Relaxed structures: Rh3Bi2S2

In Rh3Bi2S2, one Rh atom in 12 was replaced by Al or Mn. All runs used one cell of 28 atoms, in which the atoms and the lattice relaxed.

Rh3Bi2S2 (R-3m), relaxed in r2SCAN:
{"group": "R-3m", "cell": {"a": 5.905, "c": 13.421}, "sites": [["Bi", "3a", 0, 0, 0], ["Bi", "3b", 0, 0, 0.5], ["Rh", "9d", 0, 0.5, 0.5], ["S", "6c", 0, 0, 0.2833]]}

Rh3Bi2S2 (R-3m), relaxed in PBEsol:
{"group": "R-3m", "cell": {"a": 5.826, "c": 13.426}, "sites": [["Bi", "3a", 0, 0, 0], ["Bi", "3b", 0, 0, 0.5], ["Rh", "9d", 0, 0.5, 0.5], ["S", "6c", 0, 0, 0.2841]]}

Rh3Bi2S2 (R-3m), relaxed in HSE06:
{"group": "R-3m", "cell": {"a": 5.893, "c": 13.242}, "sites": [["Bi", "3a", 0, 0, 0], ["Bi", "3b", 0, 0, 0.5], ["Rh", "9d", 0, 0.5, 0.5], ["S", "6c", 0, 0, 0.283]]}

Al substituting for Rh in Rh3Bi2S2 (R-3m), 1 in 12, relaxed in r2SCAN:
{"group": "C2/m", "cell": {"a": 11.296, "b": 12.039, "c": 8.08, "beta": 93.64}, "sites": [["Al", "2b", 0, 0.5, 0], ["Bi", "4g", 0, 0.2396, 0], ["Bi", "4h", 0, 0.2593, 0.5], ["Bi", "4i", 0.239, 0, 0.9886], ["Bi", "4i", 0.2399, 0, 0.4909], ["Rh", "2a", 0, 0, 0], ["Rh", "4f", 0.25, 0.25, 0.5], ["Rh", "8j", 0.1174, 0.3805, 0.7806], ["Rh", "8j", 0.1236, 0.1316, 0.7391], ["S", "4i", 0.0262, 0, 0.2885], ["S", "4i", 0.0458, 0.5, 0.277], ["S", "8j", 0.2241, 0.2419, 0.2159]]}

Al substituting for Rh in Rh3Bi2S2 (R-3m), 1 in 12, relaxed in PBEsol:
{"group": "C2/m", "cell": {"a": 11.25, "b": 11.822, "c": 8.012, "beta": 92.75}, "sites": [["Al", "2b", 0, 0.5, 0], ["Bi", "4g", 0, 0.24, 0], ["Bi", "4h", 0, 0.2583, 0.5], ["Bi", "4i", 0.2402, 0, 0.9905], ["Bi", "4i", 0.2444, 0, 0.4875], ["Rh", "2a", 0, 0, 0], ["Rh", "4f", 0.25, 0.25, 0.5], ["Rh", "8j", 0.1185, 0.3792, 0.7756], ["Rh", "8j", 0.1233, 0.1293, 0.7411], ["S", "4i", 0.0289, 0, 0.2889], ["S", "4i", 0.0451, 0.5, 0.2812], ["S", "8j", 0.2225, 0.2445, 0.2151]]}

Al substituting for Rh in Rh3Bi2S2 (R-3m), 1 in 12, relaxed in HSE06:
{"group": "C2/m", "cell": {"a": 11.188, "b": 12.159, "c": 7.953, "beta": 93.49}, "sites": [["Al", "2b", 0, 0.5, 0], ["Bi", "4g", 0, 0.2393, 0], ["Bi", "4h", 0, 0.2613, 0.5], ["Bi", "4i", 0.2352, 0, 0.4925], ["Bi", "4i", 0.2383, 0, 0.987], ["Rh", "2a", 0, 0, 0], ["Rh", "4f", 0.25, 0.25, 0.5], ["Rh", "8j", 0.1171, 0.3819, 0.7791], ["Rh", "8j", 0.1234, 0.1352, 0.7408], ["S", "4i", 0.0216, 0, 0.2911], ["S", "4i", 0.0454, 0.5, 0.279], ["S", "8j", 0.2249, 0.2396, 0.214]]}

Mn substituting for Rh in Rh3Bi2S2 (R-3m), 1 in 12, spin-polarized, relaxed in r2SCAN:
{"group": "C2/m", "cell": {"a": 11.263, "b": 11.864, "c": 8.169, "beta": 94.33}, "sites": [["Bi", "4g", 0, 0.2424, 0], ["Bi", "4h", 0, 0.2545, 0.5], ["Bi", "4i", 0.2461, 0, 0.9943], ["Bi", "4i", 0.2486, 0, 0.4937], ["Mn", "2b", 0, 0.5, 0], ["Rh", "2a", 0, 0, 0], ["Rh", "4f", 0.25, 0.25, 0.5], ["Rh", "8j", 0.1231, 0.3768, 0.7622], ["Rh", "8j", 0.124, 0.1283, 0.7445], ["S", "4i", 0.0307, 0, 0.2853], ["S", "4i", 0.0382, 0.5, 0.2784], ["S", "8j", 0.2186, 0.2467, 0.218]]}

Mn substituting for Rh in Rh3Bi2S2 (R-3m), 1 in 12, spin-polarized, relaxed in PBEsol:
{"group": "C2/m", "cell": {"a": 11.183, "b": 11.681, "c": 8.076, "beta": 93.39}, "sites": [["Bi", "4g", 0, 0.2457, 0], ["Bi", "4h", 0, 0.2533, 0.5], ["Bi", "4i", 0.2493, 0, 0.995], ["Bi", "4i", 0.2499, 0, 0.4962], ["Mn", "2b", 0, 0.5, 0], ["Rh", "2a", 0, 0, 0], ["Rh", "4f", 0.25, 0.25, 0.5], ["Rh", "8j", 0.1233, 0.376, 0.7595], ["Rh", "8j", 0.1238, 0.1259, 0.7463], ["S", "4i", 0.0337, 0, 0.2851], ["S", "4i", 0.0379, 0.5, 0.2759], ["S", "8j", 0.2176, 0.2486, 0.2165]]}

Mn substituting for Rh in Rh3Bi2S2 (R-3m), 1 in 12, spin-polarized, relaxed in HSE06 (doubtful):
{"group": "C2/m", "cell": {"a": 11.222, "b": 11.833, "c": 8.123, "beta": 94.26}, "sites": [["Bi", "4g", 0, 0.2414, 0], ["Bi", "4h", 0, 0.256, 0.5], ["Bi", "4i", 0.2437, 0, 0.9944], ["Bi", "4i", 0.2485, 0, 0.491], ["Mn", "2b", 0, 0.5, 0], ["Rh", "2a", 0, 0, 0], ["Rh", "4f", 0.25, 0.25, 0.5], ["Rh", "8j", 0.123, 0.3779, 0.7627], ["Rh", "8j", 0.1238, 0.1296, 0.7446], ["S", "4i", 0.0292, 0, 0.2865], ["S", "4i", 0.0386, 0.5, 0.2819], ["S", "8j", 0.2192, 0.2456, 0.2182]]}
